Relaxed structures: WAs

Films of WAs with (110) faces were cut to different thicknesses. Each has the bulk's composition, and bare surfaces. The in-plane lattice was held at the bulk's, and all atoms relaxed.

The (110) surface of WAs (I41md), 3.5 Å film, relaxed in LDA (Quantum ESPRESSO):
6
Lattice="4.7046 0 0 -2.3523 5.7012 0 0 0 15.3546" pbc="T T F"
As 2.495 1.1 6.159
W -2.2 5.681 7.007
W 3.528 2.756 7.677
As 1.176 3.624 7.677
W -0.152 5.681 8.347
As -0.143 1.1 9.195

The (110) surface of WAs (I41md), 4.7 Å film, relaxed in LDA (Quantum ESPRESSO):
8
Lattice="4.7046 0 0 -2.3523 5.7012 0 0 0 16.532" pbc="T T F"
As 2.535 0.989 6.305
As 0.982 3.743 6.933
W 0.124 0.03 7.265
W 3.416 2.832 7.855
W -0.112 5.683 8.677
W 1.3 2.88 9.267
As -0.194 0.893 9.599
As -0.994 3.839 10.227

The (110) surface of WAs (I41md), 5.9 Å film, relaxed in LDA (Quantum ESPRESSO):
10
Lattice="4.7046 0 0 -2.3523 5.7012 0 0 0 17.7093" pbc="T T F"
As 2.655 0.96 6.436
W -2.047 5.445 6.876
As 0.945 3.705 7.224
W 3.332 3.115 7.894
As 0 1.101 8.855
W 0 5.686 8.855
W 1.373 3.115 9.815
As -0.946 3.705 10.485
W 2.047 5.445 10.833
As 2.05 0.96 11.273

The (110) surface of WAs (I41md), 7.1 Å film, relaxed in LDA (Quantum ESPRESSO):
12
Lattice="4.7046 0 0 -2.3523 5.7012 0 0 0 18.8866" pbc="T T F"
As 2.593 0.911 6.375
W -2.071 5.452 6.922
As 0.962 3.677 7.339
W 3.326 3.014 7.727
W 2.333 0.077 8.826
As -0.087 1.111 8.874
As -1.263 3.961 10.013
W 1.157 2.927 10.061
W 4.502 0.163 11.159
As 2.138 0.827 11.547
W -0.895 2.601 11.964
As 1.417 3.761 12.511
